Computed properties of GeCd2Zn5O8 (P3m1)

This crystal was modelled from MgCd2Zn5O8 (P3m1; itself made from ZnO by substitution) by replacing Mg by Ge.

Method
We optimised the atoms and lattice with plane-wave PBEsol, keeping the symmetry. For comparison we relaxed it with the machine-learned potential SevenNet-0.

Computing times, on virtual CPUs of a shared Intel Xeon (Granite Rapids) server
Method | k-points | One run
PBEsol | 11×11×2 | 79 s on 2 CPUs
SevenNet-0 | n/a | 1.2 s on 1 CPU
One run is the wall time to compute the 16-atom cell from scratch, at fixed geometry with those k-points, plus any analysis of its bands, orbitals and charges, which differs between methods.

A machine-learned potential finds that this structure, once disturbed, distorts and gains at least 26 meV per atom. The density of states is a broadened average over interpolated bands, and can be 20% or more from the value at the Fermi level itself.

Structure
The crystal is trigonal (P3m1). Its primitive cell in fractional coordinates:
a, b, c = 3.312, 3.311, 22.275 Å; α, β, γ = 90°, 90°, 120°
O 0.6667 0.3333 0.2215
O 0.3333 0.6667 0.1073
O 0.6667 0.3333 0.4502
O 0.3333 0.6667 0.3363
O 0.6667 0.3333 0.7338
O 0.3333 0.6667 0.5909
O 0.6667 0.3333 0.9624
O 0.3333 0.6667 0.8481
Ge 0.3333 0.6667 0.0062
Zn 0.6667 0.3333 0.1337
Zn 0.6667 0.3333 0.3632
Zn 0.3333 0.6667 0.2483
Zn 0.6667 0.3333 0.8725
Zn 0.3333 0.6667 0.7587
Cd 0.6667 0.3333 0.6342
Cd 0.3333 0.6667 0.4935

Properties
Property | Method and value
Formation energy (eV/atom) | PBEsol gives −1.211
Volume per atom (Å³) | PBEsol gives 13.22, SevenNet-0 gives 13.92
Density of states within 0.4 eV of E_F (states/eV per atom) | PBEsol gives 0.06

It has no band gap in PBEsol.